Relaxed structures: BeZnTe2

Films of BeZnTe2 with (11-20) faces were cut to different thicknesses. Each has the bulk's composition, and bare surfaces. The in-plane lattice was held at the bulk's, and all atoms relaxed.

BeZnTe2 (P3m1), relaxed in HSE06:
{"group": "P3m1", "cell": {"a": 4.148, "c": 6.872}, "sites": [["Be", "1b", "1/3", "2/3", 0.4953], ["Te", "1a", 0, 0, 0.3847], ["Te", "1b", "1/3", "2/3", 0.8508], ["Zn", "1a", 0, 0, 0.9999]]}

BeZnTe2 (P3m1), relaxed in r2SCAN+rVV10:
{"group": "P3m1", "cell": {"a": 4.129, "c": 6.84}, "sites": [["Be", "1b", "1/3", "2/3", 0.495], ["Te", "1a", 0, 0, 0.3829], ["Te", "1b", "1/3", "2/3", 0.8527], ["Zn", "1a", 0, 0, 0.0001]]}

The (11-20) surface of BeZnTe2 (P3m1), 4.1 Å film, relaxed in HSE06:
8
Lattice="6.8725 0 0 0 7.1851 0 0 0 15.0563" pbc="T T F"
Te 1.148 1.251 6.176
Te 4.34 3.542 6.507
Be 3.296 1.512 7.132
Zn 6.811 3.275 7.244
Zn 6.811 6.868 7.812
Be 3.296 5.104 7.924
Te 4.34 7.135 8.549
Te 1.148 4.844 8.88

The (11-20) surface of BeZnTe2 (P3m1), 4.1 Å film, relaxed in PBEsol:
8
Lattice="6.8057 0 0 0 7.1221 0 0 0 15.0563" pbc="T T F"
Te 1.128 1.243 6.18
Te 4.307 3.509 6.482
Be 3.266 1.494 7.145
Zn 6.743 3.25 7.251
Zn 6.743 6.811 7.806
Be 3.266 5.055 7.911
Te 4.307 7.07 8.575
Te 1.128 4.804 8.877

The (11-20) surface of BeZnTe2 (P3m1), 4.1 Å film, relaxed in r2SCAN:
8
Lattice="6.8661 0 0 0 7.1869 0 0 0 15.0563" pbc="T T F"
Te 1.136 1.251 6.19
Te 4.347 3.545 6.496
Be 3.297 1.512 7.135
Zn 6.801 3.275 7.244
Zn 6.801 6.868 7.812
Be 3.297 5.106 7.922
Te 4.347 7.138 8.561
Te 1.136 4.844 8.867

The (11-20) surface of BeZnTe2 (P3m1), 4.1 Å film, relaxed in r2SCAN+rVV10:
8
Lattice="6.8395 0 0 0 7.1511 0 0 0 15.0563" pbc="T T F"
Te 1.13 1.234 6.181
Te 4.33 3.538 6.482
Be 3.285 1.507 7.13
Zn 6.775 3.256 7.24
Zn 6.775 6.831 7.817
Be 3.285 5.082 7.926
Te 4.33 7.113 8.574
Te 1.13 4.81 8.876

The (11-20) surface of BeZnTe2 (P3m1), 6.2 Å film, relaxed in HSE06:
12
Lattice="6.8725 0 0 0 7.1851 0 0 0 17.1125" pbc="T T F"
Te 1.104 1.07 6.242
Te 4.243 3.656 6.457
Zn 6.75 3.235 6.86
Be 3.284 1.559 7.007
Te 4.327 0.003 8.556
Zn 0.182 0.144 8.556
Be 3.558 4.731 8.556
Te 1.087 4.822 8.556
Be 3.284 1.559 10.105
Zn 6.75 3.235 10.253
Te 4.243 3.656 10.656
Te 1.104 1.07 10.87

The (11-20) surface of BeZnTe2 (P3m1), 6.2 Å film, relaxed in PBEsol:
12
Lattice="6.8057 0 0 0 7.1221 0 0 0 17.1125" pbc="T T F"
Te 1.081 1.056 6.257
Te 4.208 3.628 6.456
Zn 6.679 3.195 6.918
Be 3.251 1.547 7.035
Zn 0.176 0.167 8.556
Be 3.533 4.68 8.556
Te 1.078 4.803 8.556
Te 4.302 7.108 8.556
Be 3.251 1.547 10.077
Zn 6.679 3.195 10.194
Te 4.208 3.628 10.657
Te 1.081 1.056 10.855

The (11-20) surface of BeZnTe2 (P3m1), 6.2 Å film, relaxed in r2SCAN:
12
Lattice="6.8661 0 0 0 7.1869 0 0 0 17.1125" pbc="T T F"
Te 1.089 1.075 6.25
Te 4.253 3.656 6.446
Zn 6.74 3.229 6.892
Be 3.284 1.558 6.999
Te 4.334 0.004 8.556
Zn 0.176 0.151 8.556
Be 3.558 4.725 8.556
Te 1.077 4.833 8.556
Be 3.284 1.558 10.114
Zn 6.74 3.229 10.221
Te 4.253 3.656 10.667
Te 1.089 1.075 10.863

The (11-20) surface of BeZnTe2 (P3m1), 6.2 Å film, relaxed in r2SCAN+rVV10:
12
Lattice="6.8395 0 0 0 7.1511 0 0 0 17.1125" pbc="T T F"
Te 1.08 1.058 6.249
Te 4.236 3.647 6.445
Zn 6.715 3.211 6.894
Be 3.271 1.55 6.996
Te 4.32 0.005 8.556
Zn 0.175 0.153 8.556
Be 3.549 4.706 8.556
Te 1.074 4.808 8.556
Be 3.271 1.55 10.117
Zn 6.715 3.211 10.218
Te 4.236 3.647 10.668
Te 1.08 1.058 10.864

The (11-20) surface of BeZnTe2 (P3m1), 8.2 Å film, relaxed in HSE06:
16
Lattice="6.8725 0 0 0 7.1851 0 0 0 19.1688" pbc="T T F"
Te 1.097 1.1 6.133
Te 4.237 3.631 6.519
Zn 6.739 3.199 6.948
Be 3.235 1.545 7.038
Zn 0.111 0.086 8.346
Be 3.534 4.78 8.549
Te 4.297 0.005 8.552
Te 1.069 4.815 8.594
Te 1.069 1.222 10.575
Be 3.534 1.188 10.62
Te 4.297 3.597 10.617
Zn 0.111 3.678 10.823
Be 3.235 5.137 12.131
Zn 6.739 6.792 12.221
Te 4.237 0.038 12.649
Te 1.097 4.692 13.036

The (11-20) surface of BeZnTe2 (P3m1), 8.2 Å film, relaxed in PBEsol:
16
Lattice="6.8057 0 0 0 7.1221 0 0 0 19.1688" pbc="T T F"
Te 1.07 1.084 6.153
Te 4.202 3.604 6.532
Zn 6.668 3.154 7.01
Be 3.199 1.533 7.067
Zn 0.111 0.102 8.361
Be 3.508 4.734 8.564
Te 1.055 4.786 8.609
Te 4.27 7.117 8.559
Te 1.055 1.225 10.56
Be 3.508 1.173 10.605
Te 4.27 3.556 10.61
Zn 0.111 3.663 10.807
Be 3.199 5.094 12.102
Zn 6.668 6.715 12.158
Te 4.202 0.043 12.637
Te 1.07 4.645 13.016

The (11-20) surface of BeZnTe2 (P3m1), 8.2 Å film, relaxed in r2SCAN:
16
Lattice="6.8661 0 0 0 7.1869 0 0 0 19.1688" pbc="T T F"
Te 1.08 1.101 6.148
Te 4.247 3.631 6.504
Be 3.236 1.546 7.03
Zn 6.728 3.192 6.973
Zn 0.11 0.092 8.36
Te 4.305 0.004 8.547
Be 3.533 4.777 8.543
Te 1.057 4.822 8.59
Te 1.057 1.228 10.579
Be 3.533 1.184 10.626
Te 4.305 3.598 10.622
Zn 0.11 3.685 10.809
Be 3.236 5.139 12.139
Zn 6.728 6.786 12.196
Te 4.247 0.038 12.664
Te 1.08 4.695 13.021

The (11-20) surface of BeZnTe2 (P3m1), 8.2 Å film, relaxed in r2SCAN+rVV10:
16
Lattice="6.8395 0 0 0 7.1511 0 0 0 19.1688" pbc="T T F"
Te 1.071 1.086 6.146
Te 4.23 3.622 6.507
Be 3.223 1.537 7.029
Zn 6.702 3.172 6.984
Zn 0.109 0.094 8.361
Be 3.523 4.756 8.547
Te 4.291 0.006 8.551
Te 1.054 4.797 8.598
Te 1.054 1.222 10.571
Be 3.523 1.18 10.622
Te 4.291 3.581 10.617
Zn 0.109 3.669 10.808
Be 3.223 5.112 12.139
Zn 6.702 6.748 12.185
Te 4.23 0.046 12.662
Te 1.071 4.661 13.022

The (11-20) surface of BeZnTe2 (P3m1), 10.3 Å film, relaxed in HSE06:
20
Lattice="6.8725 0 0 0 7.1851 0 0 0 21.2251" pbc="T T F"
Te 1.09 1.071 6.155
Te 4.221 3.623 6.517
Zn 6.726 3.189 6.881
Be 3.223 1.542 7.059
Zn 0.092 0.087 8.388
Te 1.067 4.824 8.487
Te 4.283 0.001 8.584
Be 3.523 4.772 8.556
Te 1.053 1.199 10.613
Be 3.516 1.225 10.613
Zn 0.066 3.645 10.613
Te 4.276 3.615 10.613
Te 4.283 0.001 12.641
Te 1.067 4.824 12.738
Be 3.523 4.772 12.669
Zn 0.092 0.087 12.838
Be 3.223 1.542 14.166
Zn 6.726 3.189 14.344
Te 4.221 3.623 14.708
Te 1.09 1.071 15.07

The (11-20) surface of BeZnTe2 (P3m1), 10.3 Å film, relaxed in PBEsol:
20
Lattice="6.8057 0 0 0 7.1221 0 0 0 21.2251" pbc="T T F"
Te 1.061 1.054 6.19
Te 4.183 3.599 6.534
Zn 6.652 3.145 6.954
Be 3.184 1.533 7.1
Zn 0.091 0.1 8.414
Te 1.053 4.793 8.511
Be 3.496 4.726 8.575
Te 4.254 7.114 8.601
Te 1.041 1.193 10.613
Be 3.493 1.211 10.613
Zn 0.071 3.615 10.613
Te 4.248 3.577 10.613
Te 4.254 7.114 12.625
Be 3.496 4.726 12.65
Te 1.053 4.793 12.714
Zn 0.091 0.1 12.811
Be 3.184 1.533 14.125
Zn 6.652 3.145 14.271
Te 4.183 3.599 14.691
Te 1.061 1.054 15.036

The (11-20) surface of BeZnTe2 (P3m1), 10.3 Å film, relaxed in r2SCAN:
20
Lattice="6.8661 0 0 0 7.1869 0 0 0 21.2251" pbc="T T F"
Te 1.071 1.075 6.17
Te 4.23 3.625 6.5
Zn 6.713 3.183 6.913
Be 3.223 1.543 7.048
Zn 0.092 0.09 8.397
Te 1.054 4.829 8.493
Be 3.521 4.769 8.548
Te 4.292 0 8.576
Te 1.042 1.203 10.613
Be 3.516 1.222 10.613
Zn 0.07 3.645 10.613
Te 4.286 3.615 10.613
Te 4.292 0 12.65
Te 1.054 4.829 12.732
Be 3.521 4.769 12.677
Zn 0.092 0.09 12.828
Be 3.223 1.543 14.177
Zn 6.713 3.183 14.312
Te 4.23 3.625 14.725
Te 1.071 1.075 15.056

The (11-20) surface of BeZnTe2 (P3m1), 10.3 Å film, relaxed in r2SCAN+rVV10:
20
Lattice="6.8395 0 0 0 7.1511 0 0 0 21.2251" pbc="T T F"
Te 1.062 1.059 6.175
Te 4.212 3.615 6.506
Zn 6.688 3.164 6.926
Be 3.209 1.535 7.053
Zn 0.09 0.092 8.406
Te 1.052 4.805 8.502
Te 4.277 0.001 8.584
Be 3.511 4.747 8.556
Te 1.04 1.195 10.613
Be 3.505 1.218 10.613
Zn 0.068 3.627 10.613
Te 4.271 3.598 10.613
Te 4.277 0.001 12.641
Be 3.511 4.747 12.669
Te 1.052 4.805 12.723
Zn 0.09 0.092 12.819
Be 3.209 1.535 14.172
Zn 6.688 3.164 14.299
Te 4.212 3.615 14.719
Te 1.062 1.059 15.05
